Relaxed structures: Tl2PtCl4Br2

Films of Tl2PtCl4Br2 with (101) faces were cut to different thicknesses. Each has the bulk's composition, and bare surfaces. Indices refer to the conventional cell of the ordered crystal (I4/mmm). On the cubic axes of the simpler crystal in which Cl and Br aren't told apart, (101) is of the type {111}. The in-plane lattice was held at the bulk's, and all atoms relaxed.

Tl2PtCl4Br2 (I4/mmm), relaxed in PBEsol:
{"group": "I4/mmm", "cell": {"a": 6.944, "c": 9.925}, "sites": [["Br", "4e", 0, 0, 0.2478], ["Cl", "8h", 0.2358, 0.2358, 0], ["Pt", "2a", 0, 0, 0], ["Tl", "4d", 0, 0.5, 0.25]]}

The (101) surface of Tl2PtCl4Br2 (I4/mmm), 5.7 Å film, relaxed in HSE06:
9
Lattice="7.2065 -0.0107 0 -3.5751 6.2353 0 0 0 15.8449" pbc="T T F"
Br -1.631 3.207 6.417
Cl 1.757 3.25 6.627
Cl 0.118 6.11 6.627
Tl 0.034 0.019 6.875
Pt 0.069 4.182 7.922
Tl 3.679 2.109 8.969
Cl 0.019 2.254 9.218
Cl -1.62 5.113 9.218
Br 1.768 5.156 9.428

The (101) surface of Tl2PtCl4Br2 (I4/mmm), 5.7 Å film, relaxed in PBEsol:
9
Lattice="6.9815 0.0006 0 -3.454 6.0241 0 0 0 15.8449" pbc="T T F"
Br -1.628 3.069 6.427
Cl 1.749 3.11 6.621
Cl 0.114 5.963 6.621
Tl 0.041 0.024 6.898
Pt 0.073 4.044 7.922
Tl 3.558 2.04 8.947
Cl 0.032 2.125 9.224
Cl -1.604 4.978 9.224
Br 1.773 5.019 9.418

The (101) surface of Tl2PtCl4Br2 (I4/mmm), 5.7 Å film, relaxed in r2SCAN:
9
Lattice="7.0911 -0.011 0 -3.5183 6.1363 0 0 0 15.8449" pbc="T T F"
Br -1.642 3.135 6.41
Cl 1.76 3.175 6.618
Cl 0.111 6.051 6.618
Tl 0.05 0.028 6.864
Pt 0.067 4.115 7.922
Tl 3.603 2.066 8.981
Cl 0.023 2.179 9.227
Cl -1.626 5.055 9.227
Br 1.776 5.095 9.435

The (101) surface of Tl2PtCl4Br2 (I4/mmm), 11.4 Å film, relaxed in HSE06:
18
Lattice="7.2065 -0.0107 0 -3.5751 6.2353 0 0 0 21.5346" pbc="T T F"
Br -1.636 3.204 6.285
Cl 1.753 3.247 6.512
Cl 0.112 6.108 6.512
Tl 0.041 0.023 6.707
Pt 0.057 4.175 7.788
Tl 3.69 2.116 9.061
Cl 0 2.249 9.091
Cl -1.634 5.1 9.091
Br 1.749 5.146 9.309
Br 2.031 1.165 12.225
Cl 5.415 1.211 12.443
Cl 3.781 4.062 12.443
Tl 0.091 4.195 12.474
Pt 3.724 2.135 13.747
Tl 0.109 0.062 14.828
Cl 3.668 0.202 15.023
Cl 2.028 3.064 15.023
Br 5.417 3.106 15.25

The (101) surface of Tl2PtCl4Br2 (I4/mmm), 11.4 Å film, relaxed in PBEsol:
18
Lattice="6.9815 0.0006 0 -3.454 6.0241 0 0 0 21.5346" pbc="T T F"
Br -1.645 3.059 6.403
Cl 1.742 3.099 6.616
Cl 0.1 5.962 6.616
Tl 0.038 0.022 6.842
Pt 0.053 4.033 7.892
Tl 3.566 2.045 9.132
Cl 0.003 2.117 9.204
Cl -1.626 4.957 9.204
Br 1.744 5.002 9.405
Br 1.929 1.106 12.13
Cl 5.298 1.151 12.33
Cl 3.67 3.991 12.33
Tl 0.106 4.063 12.403
Pt 3.619 2.075 13.643
Tl 0.107 0.061 14.692
Cl 3.572 0.146 14.919
Cl 1.931 3.009 14.919
Br -1.664 3.048 15.132

The (101) surface of Tl2PtCl4Br2 (I4/mmm), 11.4 Å film, relaxed in r2SCAN:
18
Lattice="7.0911 -0.011 0 -3.5183 6.1363 0 0 0 21.5346" pbc="T T F"
Br -1.643 3.135 6.35
Cl 1.764 3.173 6.568
Cl 0.112 6.055 6.568
Tl 0.069 0.04 6.768
Pt 0.065 4.114 7.852
Tl 3.632 2.082 9.148
Cl 0.015 2.184 9.174
Cl -1.626 5.046 9.174
Br 1.771 5.092 9.373
Br 1.949 1.118 12.161
Cl 5.346 1.164 12.361
Cl 3.705 4.026 12.361
Tl 0.088 4.127 12.386
Pt 3.655 2.095 13.683
Tl 0.078 0.045 14.767
Cl 3.608 0.154 14.966
Cl 1.956 3.036 14.966
Br -1.728 3.086 15.185

The (101) surface of Tl2PtCl4Br2 (I4/mmm), 17.1 Å film, relaxed in HSE06:
27
Lattice="7.2065 -0.0107 0 -3.5751 6.2353 0 0 0 27.2243" pbc="T T F"
Br -1.583 3.235 6.195
Cl 1.805 3.279 6.436
Cl 0.167 6.137 6.436
Tl 0.074 0.042 6.616
Pt 0.104 4.202 7.706
Tl 3.734 2.141 9.045
Cl 0.039 2.274 9.009
Cl -1.592 5.12 9.009
Br 1.791 5.17 9.236
Br 2.031 1.164 12.089
Tl 0.08 4.188 12.244
Cl 5.411 1.212 12.325
Cl 3.78 4.057 12.325
Pt 3.712 2.128 13.612
Cl 3.645 0.2 14.9
Cl 2.014 3.045 14.9
Tl 0.138 0.079 14.981
Br 5.394 3.093 15.135
Br 2.058 5.323 17.988
Cl 0.179 1.993 18.215
Tl 3.691 2.116 18.18
Cl -1.765 5.383 18.215
Pt 0.114 0.065 19.518
Tl 0.144 4.225 20.608
Cl 5.619 0.978 20.788
Cl 3.683 4.355 20.788
Br 1.801 1.033 21.029

The (101) surface of Tl2PtCl4Br2 (I4/mmm), 17.1 Å film, relaxed in PBEsol:
27
Lattice="6.9815 0.0006 0 -3.454 6.0241 0 0 0 27.2243" pbc="T T F"
Br -1.646 3.058 6.384
Cl 1.74 3.098 6.613
Cl 0.099 5.96 6.613
Tl 0.021 0.012 6.829
Pt 0.045 4.028 7.883
Tl 3.566 2.045 9.148
Cl -0.013 2.11 9.192
Cl -1.64 4.947 9.192
Br 1.729 4.994 9.408
Br 1.932 1.108 12.075
Cl 5.307 1.152 12.338
Tl 0.075 4.045 12.315
Cl 3.675 3.997 12.338
Pt 3.6 2.064 13.612
Tl 0.142 0.082 14.91
Cl 3.524 0.13 14.887
Cl 1.893 2.975 14.887
Br -1.715 3.019 15.15
Br 2.016 5.158 17.816
Cl 0.231 2.017 18.032
Cl -1.596 5.204 18.032
Tl 3.633 2.083 18.076
Pt 0.172 0.099 19.341
Tl 0.197 4.115 20.396
Cl 5.459 1.029 20.611
Cl 3.646 4.192 20.611
Br 1.864 1.069 20.841

The (101) surface of Tl2PtCl4Br2 (I4/mmm), 17.1 Å film, relaxed in r2SCAN:
27
Lattice="7.0911 -0.011 0 -3.5183 6.1363 0 0 0 27.2243" pbc="T T F"
Br -1.632 3.141 6.298
Cl 1.776 3.18 6.515
Cl 0.123 6.062 6.515
Tl 0.082 0.047 6.709
Pt 0.077 4.121 7.797
Tl 3.645 2.09 9.127
Cl 0.027 2.191 9.121
Cl -1.614 5.052 9.121
Br 1.783 5.099 9.318
Br 1.948 1.117 12.102
Cl 5.346 1.163 12.306
Cl 3.705 4.027 12.306
Tl 0.088 4.127 12.259
Pt 3.653 2.094 13.612
Cl 3.601 0.162 14.918
Cl 1.959 3.026 14.918
Tl 0.127 0.073 14.965
Br -1.734 3.083 15.122
Br 2.004 5.226 17.906
Cl 0.188 2.008 18.103
Tl 3.66 2.098 18.097
Cl -1.69 5.284 18.103
Pt 0.137 0.079 19.428
Tl 0.132 4.152 20.515
Cl 5.53 1.009 20.709
Cl 3.664 4.262 20.709
Br 1.846 1.058 20.927

The (101) surface of Tl2PtCl4Br2 (I4/mmm), 22.8 Å film, relaxed in HSE06:
36
Lattice="7.2065 -0.0107 0 -3.5751 6.2353 0 0 0 32.9141" pbc="T T F"
Br -1.628 3.209 6.084
Cl 1.761 3.252 6.312
Cl 0.121 6.113 6.312
Tl 0.041 0.023 6.5
Pt 0.065 4.18 7.586
Tl 3.699 2.121 8.905
Cl 0.006 2.253 8.892
Cl -1.627 5.102 8.892
Br 1.757 5.15 9.109
Br 2.038 1.168 11.992
Cl 5.419 1.215 12.221
Cl 3.786 4.063 12.221
Tl 0.082 4.189 12.156
Pt 3.723 2.135 13.509
Cl 3.66 0.207 14.8
Cl 2.028 3.054 14.8
Tl 0.147 0.084 14.902
Br 5.41 3.102 15.027
Br 2.083 5.337 17.887
Tl 3.715 2.13 18.012
Cl 0.201 2.007 18.114
Cl -1.741 5.395 18.114
Pt 0.139 0.079 19.405
Cl 5.649 0.989 20.693
Cl 3.707 4.376 20.693
Tl 0.205 4.26 20.758
Br 1.824 1.046 20.922
Br -1.47 3.3 23.805
Tl 0.163 0.093 24.01
Cl 1.914 3.347 24.022
Cl 0.28 6.196 24.022
Pt 0.222 4.27 25.328
Tl 3.821 2.191 26.414
Cl 0.166 2.337 26.602
Cl -1.474 5.198 26.602
Br 1.915 5.241 26.83

The (101) surface of Tl2PtCl4Br2 (I4/mmm), 22.8 Å film, relaxed in PBEsol:
36
Lattice="6.9815 0.0006 0 -3.454 6.0241 0 0 0 32.9141" pbc="T T F"
Br -1.621 3.073 6.374
Cl 1.765 3.113 6.607
Cl 0.125 5.975 6.607
Tl 0.041 0.023 6.821
Pt 0.069 4.042 7.876
Tl 3.589 2.058 9.143
Cl 0.009 2.123 9.184
Cl -1.617 4.96 9.184
Br 1.751 5.006 9.402
Br 1.944 1.115 12.061
Cl 5.317 1.159 12.332
Tl 0.079 4.048 12.296
Cl 3.687 4.003 12.332
Pt 3.608 2.068 13.603
Tl 0.154 0.088 14.935
Cl 3.527 0.135 14.878
Cl 1.898 2.976 14.878
Br -1.71 3.022 15.146
Br 2 5.149 17.768
Cl 0.217 2.012 18.036
Tl 3.591 2.059 17.98
Cl -1.608 5.195 18.036
Pt 0.137 0.079 19.311
Cl 5.409 0.988 20.582
Tl 0.211 4.123 20.618
Cl 3.585 4.168 20.582
Br 1.801 1.032 20.853
Br -1.461 3.165 23.512
Cl 3.735 0.024 23.73
Cl 1.908 3.211 23.73
Tl 0.156 0.089 23.771
Pt 0.221 4.129 25.038
Tl 3.704 2.124 26.093
Cl 0.166 2.197 26.307
Cl -1.475 5.058 26.307
Br 1.911 5.098 26.541

The (101) surface of Tl2PtCl4Br2 (I4/mmm), 22.8 Å film, relaxed in r2SCAN:
36
Lattice="7.0911 -0.011 0 -3.5183 6.1363 0 0 0 32.9141" pbc="T T F"
Br -1.635 3.14 6.245
Cl 1.773 3.178 6.459
Cl 0.12 6.061 6.459
Tl 0.083 0.048 6.654
Pt 0.075 4.12 7.741
Tl 3.643 2.089 9.076
Cl 0.027 2.191 9.068
Cl -1.614 5.053 9.068
Br 1.784 5.1 9.26
Br 1.953 1.12 12.053
Cl 5.351 1.165 12.248
Cl 3.709 4.029 12.248
Tl 0.094 4.131 12.197
Pt 3.661 2.099 13.556
Tl 0.135 0.077 14.949
Cl 3.613 0.17 14.868
Cl 1.972 3.032 14.868
Br -1.72 3.09 15.06
Br 2.002 5.224 17.854
Cl 0.187 2.009 18.046
Tl 3.665 2.101 17.965
Cl -1.69 5.283 18.046
Pt 0.139 0.079 19.358
Cl 5.54 1.002 20.666
Tl 0.187 4.184 20.717
Cl 3.664 4.274 20.666
Br 1.847 1.059 20.861
Br -1.502 3.215 23.654
Tl 0.156 0.09 23.838
Cl 1.895 3.262 23.846
Cl 0.255 6.124 23.846
Pt 0.206 4.195 25.173
Tl 3.717 2.131 26.26
Cl 0.162 2.254 26.455
Cl -1.491 5.137 26.455
Br 1.916 5.175 26.669
